Relaxed structures: HfGeO4

The amount of Ru in HfGeO4 was varied, by putting it in place of one Hf atom in cells of 48 and 24 atoms. In each cell the atoms and the lattice relaxed.

Ru substituting for Hf in HfGeO4 (I41/a), 12.5% Ru, spin-polarized, relaxed in HSE06:
48
Lattice="-4.8102 -4.8459 0 4.8355 -4.8713 0 -0.0127 4.8586 10.5183" pbc="T T T"
O -1.114 -8.162 0.879
O 1.158 -6.418 0.879
O -1.119 -3.27 0.853
O 1.138 -1.592 0.853
O -1.098 -5.698 1.779
O -3.693 -4.011 1.779
O 1.128 -4.015 1.77
O -1.109 -0.848 1.77
Hf 0.022 -7.29 2.616
Ge -2.396 -4.854 2.613
Ge 2.427 -4.867 2.606
Hf 0.009 -2.431 2.606
O 1.601 -6.161 3.502
O -1.572 -3.565 3.497
O 3.253 -3.572 3.502
O 1.591 -1.298 3.497
O -0.784 -6.155 4.413
O -4.007 -3.553 4.413
O 0.844 -3.543 4.397
O -0.826 -1.319 4.397
Hf -2.404 -2.458 5.249
Hf 2.422 -2.405 5.249
Ge 0.012 -4.827 5.253
Ge 0.007 -0.035 5.253
O -1.292 -4.021 6.112
O -3.488 -0.793 6.12
O 1.31 -0.842 6.112
O -1.329 0.802 6.12
O 1.295 -3.26 7.004
O -1.276 -1.602 7.004
O 3.564 -1.607 7.013
O 1.265 1.591 7.013
Ru -2.409 0.004 7.576
Hf 2.414 -0.008 7.878
Ge -0.004 2.427 7.944
Ge 0.009 -2.431 7.952
O -0.843 -3.748 8.737
O -3.913 -1.063 8.702
O 0.861 -1.115 8.737
O -0.905 1.072 8.702
O 3.295 -1.157 9.628
O 1.533 1.14 9.628
O 1.51 -3.641 9.674
O -1.492 -1.221 9.674
Ge 2.419 -2.416 10.511
Hf -4.775 0.027 10.493
Hf -0.042 -0.018 10.493
Ge 2.409 2.4 10.511

Ru substituting for Hf in HfGeO4 (I41/a), 12.5% Ru, spin-polarized, relaxed in PBEsol:
48
Lattice="-4.8168 -4.8481 0 4.8416 -4.873 0 -0.0124 4.8606 10.4797" pbc="T T T"
O 1.159 -6.413 0.885
O -1.117 -3.286 0.86
O 3.701 -3.324 0.885
O 1.135 -1.578 0.86
O 1.126 -4.006 1.747
O -1.108 -0.858 1.747
O -1.097 -5.713 1.756
O -3.702 -3.999 1.756
Hf 0.021 -7.293 2.611
Ge -2.399 -4.856 2.601
Ge 2.43 -4.869 2.595
Hf 0.009 -2.432 2.6
O 1.592 -6.167 3.5
O -1.565 -3.561 3.491
O 3.268 -3.57 3.5
O 1.583 -1.303 3.491
O -0.796 -6.159 4.385
O -4.003 -3.553 4.385
O 0.856 -3.54 4.365
O -0.838 -1.324 4.365
Ge 0.012 -4.825 5.24
Hf -2.411 -2.455 5.232
Hf 2.429 -2.409 5.232
Ge 0.006 -0.039 5.24
O -1.305 -4.011 6.098
O 1.323 -0.853 6.098
O -3.495 -0.812 6.112
O -1.329 0.82 6.112
O 1.291 -3.27 6.96
O -1.273 -1.594 6.96
O 3.567 -1.597 6.98
O 1.268 1.581 6.98
Ru -2.412 0.004 7.567
Hf 2.417 -0.008 7.844
Ge 0.009 -2.432 7.931
Ge -0.003 2.428 7.928
O -0.857 -3.759 8.719
O -3.908 -1.053 8.694
O 0.875 -1.105 8.719
O -0.915 1.061 8.694
O 1.498 -3.64 9.611
O -1.48 -1.225 9.611
O 3.316 -1.16 9.579
O 1.519 1.143 9.579
Ge 2.427 -2.421 10.47
Hf -4.788 0.028 10.458
Hf -0.035 -0.02 10.458
Ge 2.408 2.405 10.47

Ru substituting for Hf in HfGeO4 (I41/a), 12.5% Ru, spin-polarized, relaxed in r2SCAN:
48
Lattice="-4.8173 -4.8497 0 4.8431 -4.8756 0 -0.0129 4.8627 10.5259" pbc="T T T"
O -1.113 -8.166 0.877
O 1.158 -6.425 0.877
O -1.119 -3.275 0.854
O 1.137 -1.591 0.854
O -1.098 -5.705 1.779
O -3.701 -4.011 1.779
O 1.128 -4.017 1.771
O -1.11 -0.849 1.771
Hf 0.022 -7.296 2.618
Ge -2.399 -4.858 2.613
Ge 2.431 -4.871 2.609
Hf 0.009 -2.433 2.609
O 1.602 -6.169 3.503
O -1.573 -3.566 3.497
O 3.26 -3.573 3.503
O 1.592 -1.301 3.497
O -0.787 -6.162 4.416
O -4.011 -3.554 4.416
O 0.848 -3.545 4.398
O -0.829 -1.322 4.398
Ge 0.011 -4.83 5.257
Hf -2.408 -2.459 5.253
Hf 2.427 -2.407 5.253
Ge 0.008 -0.036 5.257
O -1.299 -4.024 6.114
O -3.498 -0.801 6.122
O 1.318 -0.842 6.114
O -1.326 0.81 6.122
O 1.293 -3.257 7.001
O -1.274 -1.61 7.001
O 3.566 -1.608 7.021
O 1.27 1.591 7.021
Ru -2.412 0.005 7.595
Hf 2.418 -0.008 7.884
Ge -0.004 2.429 7.949
Ge 0.009 -2.433 7.955
O -0.844 -3.753 8.743
O -3.926 -1.066 8.722
O 0.862 -1.113 8.743
O -0.898 1.075 8.722
O 3.298 -1.154 9.638
O 1.538 1.137 9.638
O 1.516 -3.651 9.677
O -1.498 -1.215 9.677
Ge 2.425 -2.421 10.518
Hf -4.786 0.027 10.503
Hf -0.039 -0.018 10.503
Ge 2.411 2.404 10.518

Ru substituting for Hf in HfGeO4 (I41/a), 25% Ru, spin-polarized, relaxed in HSE06:
24
Lattice="2.4072 -2.444 -5.2689 -2.4072 2.444 -5.2689 4.7741 4.8478 0" pbc="T T T"
Ge 2.382 2.421 -10.521
O 1.095 0.819 -8.738
O 3.626 4.004 -8.747
Hf 4.77 2.419 -7.895
Ge 2.383 -0.005 -7.801
Ge 2.363 4.863 -7.848
O 1.539 -1.327 -7.009
O 3.227 1.317 -7.009
O 1.464 3.532 -7.04
O 3.262 6.193 -7.04
O 0.897 1.222 -6.078
O 3.924 3.563 -6.106
Hf -2.37 2.425 -5.268
Hf 2.322 2.453 -5.268
Ge 4.751 4.861 -5.252
O 1.3 -0.834 -4.354
O 3.466 0.824 -4.354
O 1.257 4.029 -4.388
O 3.469 5.696 -4.388
O 1.264 1.615 -3.47
O 3.508 3.277 -3.478
Ru 2.383 -0.005 -2.933
O 1.462 1.212 -0.809
O 3.21 3.719 -0.837

Ru substituting for Hf in HfGeO4 (I41/a), 25% Ru, spin-polarized, relaxed in PBEsol:
24
Lattice="2.4106 -2.4446 -5.2476 -2.4106 2.4446 -5.2476 4.7862 4.8541 0" pbc="T T T"
Ge 2.396 2.419 -10.48
O 1.101 0.827 -8.718
O 3.636 4.001 -8.723
Hf 4.781 2.423 -7.864
Ge 2.388 -0.004 -7.753
Ge 2.37 4.868 -7.804
O 1.53 -1.34 -6.968
O 3.246 1.333 -6.968
O 1.455 3.524 -6.994
O 3.286 6.212 -6.994
O 0.919 1.214 -6.077
O 3.915 3.57 -6.099
Hf -2.382 2.432 -5.241
Hf 2.336 2.45 -5.241
Ge 4.755 4.872 -5.232
O 1.273 4.02 -4.359
O 3.468 5.716 -4.359
O 1.293 -0.852 -4.329
O 3.482 0.845 -4.329
O 1.264 1.61 -3.471
O 3.515 3.29 -3.475
Ru 2.388 -0.004 -2.918
O 3.236 3.721 -0.851
O 1.446 1.223 -0.829

Ru substituting for Hf in HfGeO4 (I41/a), 25% Ru, spin-polarized, relaxed in r2SCAN:
24
Lattice="2.4131 -2.4468 -5.2702 -2.4131 2.4468 -5.2702 4.7861 4.8536 0" pbc="T T T"
Ge 2.391 2.419 -10.526
O 1.101 0.813 -8.75
O 3.64 4.01 -8.746
Hf 4.782 2.422 -7.894
Ge 2.369 4.869 -7.851
Ge 2.389 -0.005 -7.806
O 1.545 -1.331 -7.012
O 3.233 1.321 -7.012
O 1.476 3.54 -7.029
O 3.262 6.197 -7.029
O 0.896 1.23 -6.086
O 3.936 3.563 -6.105
Hf -2.381 2.428 -5.268
Hf 2.332 2.456 -5.268
Ge 4.76 4.871 -5.256
O 1.296 -0.841 -4.359
O 3.482 0.831 -4.359
O 1.265 4.033 -4.389
O 3.473 5.704 -4.389
O 1.264 1.623 -3.479
O 3.511 3.281 -3.476
Ru 2.389 -0.005 -2.923
O 1.469 1.207 -0.816
O 3.215 3.728 -0.835
